Computed properties of HfTi4N (C2/c)

The starting structure is a calculated one from the Alexandria database (agm005894275).

Method
VASP relaxed the cell in r2SCAN, with PBE PAW potentials (N, Ti_sv, Hf_pv), a 520 eV cutoff, Gaussian smearing of 0.1 eV. A copy was also relaxed with PBEsol (VASP) and the machine-learned potential PET-MAD-S 1.6.

Computing times, on virtual CPUs of a shared Intel Xeon server
Method | k-points | One run
r2SCAN (VASP) | 7×7×6 | not given
r2SCAN (GPAW) | 7×7×6 | 40 min on 8 CPUs
PBEsol (VASP) | 7×7×6 | not given
mBEEF (VASP) | 7×7×6 | not given
PET-MAD-S 1.6 | n/a | under 1 s on 1 CPU
One run is the wall time to compute the 12-atom cell from scratch, at fixed geometry with those k-points, plus any analysis of its bands, orbitals and charges, which differs between methods.

The density of states is a broadened average over interpolated bands, and can be 20% or more from the value at the Fermi level itself.

Structure
The crystal is monoclinic (C2/c). Its primitive cell in POSCAR format:
HfTi4N
1.0
6.0137 2.8004 -2.6113
6.0137 2.8004 2.6113
0.959 -5.6055 0
N Ti Hf
2 8 2
Direct
0 0.5 0.5
0.5 0 0
0.6898 0.5146 0.4436
0.3102 0.4854 0.5564
0.4854 0.3102 0.0564
0.5146 0.6898 0.9436
0.1353 0.2805 0.1612
0.8647 0.7195 0.8388
0.7195 0.8647 0.3388
0.2805 0.1353 0.6612
0.9011 0.0989 0.75
0.0989 0.9011 0.25

Stability
At 0 K, PET-MAD-S 1.6 finds no imaginary vibration in a supercell of 24 atoms.

Properties
Property | r2SCAN | PBEsol | PET-MAD-S 1.6
Formation energy (eV/atom) | −0.714 | −0.707 | −0.712
Volume per atom (Å³) | 15.84 | 15.36 | 15.90
Bulk modulus (GPa) | n/a | n/a | 127
Density of states within 0.4 eV of E_F (states/eV per atom) | 0.83 | 0.94 | n/a

It has no band gap in r2SCAN, and the states at the Fermi level are mainly Ti d.